Relaxed structures: LaIrPtGa2

In LaIrPtGa2, one Ga atom in 12 (5-fold site) was replaced by Zn, Ge or Sn. All runs used one cell of 30 atoms, in which the atoms and the lattice relaxed.

LaIrPtGa2 (Cmme), relaxed in HSE06:
{"group": "Cmme", "cell": {"a": 6.148, "b": 6.162, "c": 10.11}, "sites": [["Ga", "4b", 0.25, 0, 0.5], ["Ga", "4g", 0, 0.25, 0.8786], ["Ir", "4a", 0.25, 0, 0], ["La", "4g", 0, 0.25, 0.2395], ["Pt", "4g", 0, 0.25, 0.6306]]}

Zn substituting for Ga (5-fold site) in LaIrPtGa2 (Cmme), 1 in 12, relaxed in PBEsol:
{"group": "Cmm2", "cell": {"a": 6.116, "b": 18.29, "c": 10.079}, "sites": [["Ga", "2a", 0, 0, 0.8779], ["Ga", "4c", 0.25, 0.25, 0.4995], ["Ga", "4e", 0, 0.166, 0.1203], ["Ga", "4e", 0, 0.3335, 0.8765], ["Ga", "8f", 0.2456, 0.0845, 0.5003], ["Ir", "4c", 0.25, 0.25, 0.9992], ["Ir", "8f", 0.2471, 0.4174, 0.9994], ["La", "2a", 0, 0, 0.2353], ["La", "2b", 0, 0.5, 0.7622], ["La", "4e", 0, 0.1668, 0.7632], ["La", "4e", 0, 0.3346, 0.2364], ["Pt", "2a", 0, 0, 0.6316], ["Pt", "2b", 0, 0.5, 0.3784], ["Pt", "4e", 0, 0.1677, 0.3665], ["Pt", "4e", 0, 0.3335, 0.6303], ["Zn", "2b", 0, 0.5, 0.1315]]}

Zn substituting for Ga (5-fold site) in LaIrPtGa2 (Cmme), 1 in 12, relaxed in r2SCAN:
{"group": "Cmm2", "cell": {"a": 6.173, "b": 18.456, "c": 10.103}, "sites": [["Ga", "2a", 0, 0, 0.8798], ["Ga", "4c", 0.25, 0.25, 0.4994], ["Ga", "4e", 0, 0.1664, 0.1198], ["Ga", "4e", 0, 0.3334, 0.878], ["Ga", "8f", 0.2461, 0.0842, 0.5003], ["Ir", "4c", 0.25, 0.25, 0.9994], ["Ir", "8f", 0.2487, 0.4167, 0.9992], ["La", "2a", 0, 0, 0.2351], ["La", "2b", 0, 0.5, 0.7631], ["La", "4e", 0, 0.1668, 0.7625], ["La", "4e", 0, 0.3348, 0.2372], ["Pt", "2a", 0, 0, 0.6313], ["Pt", "2b", 0, 0.5, 0.3777], ["Pt", "4e", 0, 0.1674, 0.3678], ["Pt", "4e", 0, 0.3335, 0.6296], ["Zn", "2b", 0, 0.5, 0.1278]]}

Zn substituting for Ga (5-fold site) in LaIrPtGa2 (Cmme), 1 in 12, relaxed in HSE06:
{"group": "Cmm2", "cell": {"a": 6.183, "b": 18.47, "c": 10.082}, "sites": [["Ga", "2a", 0, 0, 0.8804], ["Ga", "4c", 0.25, 0.25, 0.4995], ["Ga", "4e", 0, 0.1666, 0.1193], ["Ga", "4e", 0, 0.3334, 0.8787], ["Ga", "8f", 0.2459, 0.0843, 0.5004], ["Ir", "4c", 0.25, 0.25, 0.9994], ["Ir", "8f", 0.2497, 0.4163, 0.9988], ["La", "2a", 0, 0, 0.2346], ["La", "2b", 0, 0.5, 0.7642], ["La", "4e", 0, 0.1669, 0.7625], ["La", "4e", 0, 0.3347, 0.2369], ["Pt", "2a", 0, 0, 0.6315], ["Pt", "2b", 0, 0.5, 0.3784], ["Pt", "4e", 0, 0.1674, 0.3675], ["Pt", "4e", 0, 0.3336, 0.63], ["Zn", "2b", 0, 0.5, 0.1267]]}

Ge substituting for Ga (5-fold site) in LaIrPtGa2 (Cmme), 1 in 12, relaxed in PBEsol:
{"group": "Cmm2", "cell": {"a": 6.069, "b": 18.187, "c": 10.195}, "sites": [["Ga", "2a", 0, 0, 0.8757], ["Ga", "4c", 0.25, 0.25, 0.5004], ["Ga", "4e", 0, 0.1668, 0.1254], ["Ga", "4e", 0, 0.3333, 0.876], ["Ga", "8f", 0.2473, 0.4175, 0.4995], ["Ge", "2b", 0, 0.5, 0.1205], ["Ir", "4c", 0.25, 0.25, 0.0005], ["Ir", "8f", 0.2499, 0.4168, 0.0014], ["La", "2a", 0, 0, 0.2423], ["La", "2b", 0, 0.5, 0.7572], ["La", "4e", 0, 0.1662, 0.7578], ["La", "4e", 0, 0.3326, 0.2415], ["Pt", "2a", 0, 0, 0.6318], ["Pt", "2b", 0, 0.5, 0.3621], ["Pt", "4e", 0, 0.1661, 0.3696], ["Pt", "4e", 0, 0.3334, 0.6321]]}

Ge substituting for Ga (5-fold site) in LaIrPtGa2 (Cmme), 1 in 12, relaxed in r2SCAN:
{"group": "Cmm2", "cell": {"a": 6.122, "b": 18.35, "c": 10.226}, "sites": [["Ga", "2a", 0, 0, 0.8772], ["Ga", "4c", 0.25, 0.25, 0.4999], ["Ga", "4e", 0, 0.1667, 0.1234], ["Ga", "4e", 0, 0.3333, 0.8775], ["Ga", "8f", 0.2471, 0.4175, 0.4998], ["Ge", "2b", 0, 0.5, 0.1198], ["Ir", "4c", 0.25, 0.25, 0.0005], ["Ir", "8f", 0.2492, 0.417, 0.0015], ["La", "2a", 0, 0, 0.2426], ["La", "2b", 0, 0.5, 0.7568], ["La", "4e", 0, 0.1661, 0.7577], ["La", "4e", 0, 0.3325, 0.2416], ["Pt", "2a", 0, 0, 0.6312], ["Pt", "2b", 0, 0.5, 0.3632], ["Pt", "4e", 0, 0.1659, 0.37], ["Pt", "4e", 0, 0.3332, 0.6314]]}

Ge substituting for Ga (5-fold site) in LaIrPtGa2 (Cmme), 1 in 12, relaxed in HSE06:
{"group": "Cmm2", "cell": {"a": 6.127, "b": 18.363, "c": 10.19}, "sites": [["Ga", "2a", 0, 0, 0.8778], ["Ga", "4c", 0.25, 0.25, 0.5], ["Ga", "4e", 0, 0.1665, 0.1228], ["Ga", "4e", 0, 0.3333, 0.8781], ["Ga", "8f", 0.2466, 0.4176, 0.4997], ["Ge", "2b", 0, 0.5, 0.1194], ["Ir", "4c", 0.25, 0.25, 0.0005], ["Ir", "8f", 0.2487, 0.4172, 0.0017], ["La", "2a", 0, 0, 0.2423], ["La", "2b", 0, 0.5, 0.7569], ["La", "4e", 0, 0.1659, 0.7581], ["La", "4e", 0, 0.3324, 0.2411], ["Pt", "2a", 0, 0, 0.6314], ["Pt", "2b", 0, 0.5, 0.3619], ["Pt", "4e", 0, 0.1658, 0.37], ["Pt", "4e", 0, 0.3331, 0.6316]]}

Sn substituting for Ga (5-fold site) in LaIrPtGa2 (Cmme), 1 in 12, relaxed in PBEsol:
{"group": "Cmm2", "cell": {"a": 6.116, "b": 18.324, "c": 10.201}, "sites": [["Ga", "2a", 0, 0, 0.8718], ["Ga", "4c", 0.25, 0.25, 0.5003], ["Ga", "4e", 0, 0.1679, 0.1269], ["Ga", "4e", 0, 0.3326, 0.8755], ["Ga", "8f", 0.2497, 0.4153, 0.5019], ["Ir", "4c", 0.25, 0.25, 0.0003], ["Ir", "8f", 0.2392, 0.0868, 0.9947], ["La", "2a", 0, 0, 0.2466], ["La", "2b", 0, 0.5, 0.759], ["La", "4e", 0, 0.167, 0.7565], ["La", "4e", 0, 0.3303, 0.2419], ["Pt", "2a", 0, 0, 0.6283], ["Pt", "2b", 0, 0.5, 0.3785], ["Pt", "4e", 0, 0.1669, 0.37], ["Pt", "4e", 0, 0.3321, 0.6318], ["Sn", "2b", 0, 0.5, 0.1232]]}

Sn substituting for Ga (5-fold site) in LaIrPtGa2 (Cmme), 1 in 12, relaxed in r2SCAN:
{"group": "Cmm2", "cell": {"a": 6.169, "b": 18.488, "c": 10.232}, "sites": [["Ga", "2a", 0, 0, 0.8735], ["Ga", "4c", 0.25, 0.25, 0.5004], ["Ga", "4e", 0, 0.1677, 0.1248], ["Ga", "4e", 0, 0.3328, 0.877], ["Ga", "8f", 0.25, 0.4152, 0.5017], ["Ir", "4c", 0.25, 0.25, 0.0002], ["Ir", "8f", 0.24, 0.0866, 0.995], ["La", "2a", 0, 0, 0.2469], ["La", "2b", 0, 0.5, 0.7577], ["La", "4e", 0, 0.167, 0.7566], ["La", "4e", 0, 0.3301, 0.242], ["Pt", "2a", 0, 0, 0.6279], ["Pt", "2b", 0, 0.5, 0.3797], ["Pt", "4e", 0, 0.167, 0.3702], ["Pt", "4e", 0, 0.3321, 0.6312], ["Sn", "2b", 0, 0.5, 0.123]]}

Sn substituting for Ga (5-fold site) in LaIrPtGa2 (Cmme), 1 in 12, relaxed in HSE06:
{"group": "Cmm2", "cell": {"a": 6.172, "b": 18.498, "c": 10.195}, "sites": [["Ga", "2a", 0, 0, 0.8739], ["Ga", "4c", 0.25, 0.25, 0.5005], ["Ga", "4e", 0, 0.1672, 0.1231], ["Ga", "4e", 0, 0.3331, 0.8776], ["Ga", "8f", 0.2493, 0.0852, 0.5015], ["Ir", "4c", 0.25, 0.25, 0.9997], ["Ir", "8f", 0.2419, 0.0858, 0.9954], ["La", "2a", 0, 0, 0.2462], ["La", "2b", 0, 0.5, 0.7571], ["La", "4e", 0, 0.1671, 0.758], ["La", "4e", 0, 0.3299, 0.2411], ["Pt", "2a", 0, 0, 0.6277], ["Pt", "2b", 0, 0.5, 0.381], ["Pt", "4e", 0, 0.1674, 0.3693], ["Pt", "4e", 0, 0.3321, 0.6314], ["Sn", "2b", 0, 0.5, 0.125]]}
